Relaxed structures: ScHf2NbO8

In ScHf2NbO8, one O atom in 16 (4-fold site) was replaced by N, F or As. All runs used one cell of 24 atoms, in which the atoms and the lattice relaxed.

ScHf2NbO8 (C2), relaxed in HSE06:
{"group": "C2", "cell": {"a": 7.115, "b": 10.373, "c": 5.032, "beta": 134.99}, "sites": [["Hf", "2a", 0, 0, 0], ["Hf", "2b", 0, 0.75, 0.5], ["Nb", "2b", 0, 0.2501, 0.5], ["O", "4c", 0.2136, 0.9017, 0.4966], ["O", "4c", 0.2168, 0.5983, 0.9303], ["O", "4c", 0.2217, 0.1563, 0.4933], ["O", "4c", 0.2285, 0.3437, 0.9503], ["Sc", "2a", 0, 0.5, 0]]}

ScHf2NbO8 (started in C2), relaxed in PBEsol:
{"group": "I-4", "cell": {"a": 5.02, "c": 10.322}, "sites": [["Hf", "2a", 0, 0, 0], ["Hf", "2d", 0, 0.5, 0.75], ["Nb", "2c", 0, 0.5, 0.25], ["O", "8g", 0.2161, 0.719, 0.9007], ["O", "8g", 0.2239, 0.7301, 0.1548], ["Sc", "2b", 0, 0, 0.5]]}

ScHf2NbO8 (started in C2), relaxed in r2SCAN:
{"group": "I-4", "cell": {"a": 5.037, "c": 10.388}, "sites": [["Hf", "2a", 0, 0, 0], ["Hf", "2c", 0, 0.5, 0.25], ["Nb", "2d", 0, 0.5, 0.75], ["O", "8g", 0.2133, 0.2815, 0.0982], ["O", "8g", 0.2249, 0.2718, 0.8438], ["Sc", "2b", 0, 0, 0.5]]}

N substituting for O (4-fold site) in ScHf2NbO8 (C2), 1 in 16, spin-polarized, relaxed in HSE06:
24
Lattice="-2.4277 2.4872 5.1423 2.5132 -2.4307 5.1563 5.2155 5.1922 0.0679" pbc="T T T"
Sc 2.647 2.576 0.157
O 1.17 1.363 1.004
O 4.066 3.803 1.091
Hf 5.175 2.668 2.686
O 1.602 1.245 3.523
O 3.734 4.011 3.62
O -0.938 1.457 4.125
O 1.168 3.667 4.126
O 6.265 3.817 4.163
O 4.178 1.639 4.348
Hf 2.63 2.655 5.206
Sc 5.242 5.21 5.268
O 1.441 1.234 6.151
O 3.794 4.059 6.227
O -1.134 1.343 6.714
O 1.338 3.749 6.821
O 6.428 3.904 6.766
N 3.964 1.505 6.887
Nb 0.073 2.505 7.598
Hf 2.577 0.07 7.725
Nb 5.242 2.707 7.672
O 1.145 1.433 8.672
O 4.242 3.883 8.753
Hf 5.293 5.244 10.319

N substituting for O (4-fold site) in ScHf2NbO8 (C2), 1 in 16, spin-polarized, relaxed in PBEsol:
24
Lattice="-2.4326 2.4971 5.1156 2.518 -2.435 5.1269 5.169 5.1505 0.0708" pbc="T T T"
Sc 2.605 2.55 0.159
O 1.157 1.342 1.023
O 4.027 3.758 1.082
Hf 5.131 2.627 2.654
O 1.591 1.268 3.533
O 3.729 3.974 3.61
O -0.953 1.454 4.088
O 1.173 3.675 4.112
O 6.277 3.825 4.1
O 4.152 1.612 4.321
Hf 2.605 2.619 5.191
Sc 5.191 5.165 5.223
O 1.41 1.218 6.14
O 3.753 4.036 6.189
O -1.151 1.341 6.652
O 6.378 3.859 6.705
N 3.938 1.486 6.818
O 1.309 3.729 6.807
Nb 0.036 2.477 7.601
Nb 5.194 2.663 7.644
Hf 2.571 0.066 7.673
O 1.183 1.442 8.661
O 4.189 3.876 8.709
Hf 5.246 5.204 10.26

N substituting for O (4-fold site) in ScHf2NbO8 (C2), 1 in 16, spin-polarized, relaxed in r2SCAN:
24
Lattice="-2.4514 2.5109 5.1502 2.5237 -2.4548 5.1581 5.1749 5.1656 0.0615" pbc="T T T"
Sc 2.614 2.556 0.121
O 1.144 1.365 1.007
O 4.044 3.762 1.074
Hf 5.143 2.633 2.664
O 1.545 1.231 3.539
O 3.75 4.006 3.617
O -0.988 1.471 4.12
O 1.17 3.662 4.141
O 6.279 3.79 4.143
O 4.133 1.619 4.344
Hf 2.603 2.633 5.225
Sc 5.195 5.182 5.229
O 1.429 1.209 6.16
O 3.742 4.056 6.217
O -1.149 1.355 6.716
O 1.292 3.744 6.842
O 6.379 3.863 6.756
N 3.951 1.48 6.885
Hf 2.567 0.055 7.718
Nb 0.038 2.503 7.652
Nb 5.208 2.678 7.704
O 1.186 1.457 8.695
O 4.153 3.851 8.757
Hf 5.238 5.211 10.332

F substituting for O (4-fold site) in ScHf2NbO8 (C2), 1 in 16, spin-polarized, relaxed in HSE06:
24
Lattice="-2.7259 2.7212 5.1916 2.6077 -2.6058 5.0663 4.8089 4.799 -0.0012" pbc="T T T"
O 3.925 3.275 0.902
O 1.421 0.997 0.962
Nb 2.318 0.076 2.572
Hf 4.743 2.453 2.607
O 1.108 1.335 3.487
O 3.381 3.777 3.557
O 3.587 1.27 4.086
O -1.468 1.541 4.138
O 5.931 3.631 4.087
O 0.865 3.843 4.074
Hf 7.265 2.334 5.016
Hf 2.231 2.581 5.043
Sc 4.654 4.929 5.107
O 1.523 0.958 6.051
O 3.694 3.423 6.168
F 4.024 0.886 6.727
O 6.289 3.229 6.736
O 1.132 3.471 6.838
O -1.096 1.281 6.851
Hf 2.229 0.08 7.763
Nb 4.748 2.58 7.837
O 0.895 1.439 8.66
O 3.432 3.855 8.66
Sc 2.211 2.594 10.094

F substituting for O (4-fold site) in ScHf2NbO8 (C2), 1 in 16, spin-polarized, relaxed in PBEsol:
24
Lattice="-2.7476 2.7475 5.1444 2.6422 -2.6324 5.0282 4.7413 4.7278 0.0048" pbc="T T T"
O 3.875 3.203 0.897
O 1.453 0.942 0.956
Nb 2.309 0.059 2.57
Hf 4.685 2.421 2.602
O 1.057 1.349 3.482
O 3.335 3.748 3.544
O 3.529 1.218 4.039
O 0.827 3.885 4.017
O -1.513 1.544 4.124
O 5.888 3.577 4.07
Sc 4.91 -0.159 4.853
Hf 7.22 2.251 4.978
Hf 2.168 2.568 4.993
Sc 4.572 4.889 5.076
O 1.532 0.915 6
O 3.733 3.274 6.106
F 4.028 0.809 6.671
O 6.308 3.076 6.707
O -1.077 1.234 6.786
O 1.159 3.425 6.765
Hf 2.206 0.062 7.716
Nb 4.7 2.554 7.757
O 0.884 1.422 8.604
O 3.363 3.819 8.59

F substituting for O (4-fold site) in ScHf2NbO8 (C2), 1 in 16, spin-polarized, relaxed in r2SCAN:
24
Lattice="-2.7385 2.7366 5.1833 2.6322 -2.6219 5.0655 4.7936 4.7785 0.0041" pbc="T T T"
O 3.917 3.254 0.908
O 1.44 0.969 0.958
Nb 2.323 0.068 2.575
Hf 4.732 2.444 2.617
O 1.093 1.341 3.492
O 3.38 3.776 3.563
O 3.575 1.256 4.083
O -1.48 1.552 4.147
O 5.931 3.61 4.104
O 0.85 3.859 4.064
Sc 4.942 -0.138 4.901
Hf 7.269 2.302 5.016
Hf 2.213 2.58 5.035
Sc 4.633 4.924 5.106
O 1.534 0.946 6.05
O 3.715 3.371 6.157
F 4.037 0.848 6.715
O 6.332 3.17 6.749
O -1.09 1.259 6.844
O 1.15 3.464 6.824
Hf 2.23 0.073 7.767
Nb 4.745 2.571 7.82
O 0.9 1.434 8.656
O 3.412 3.845 8.653
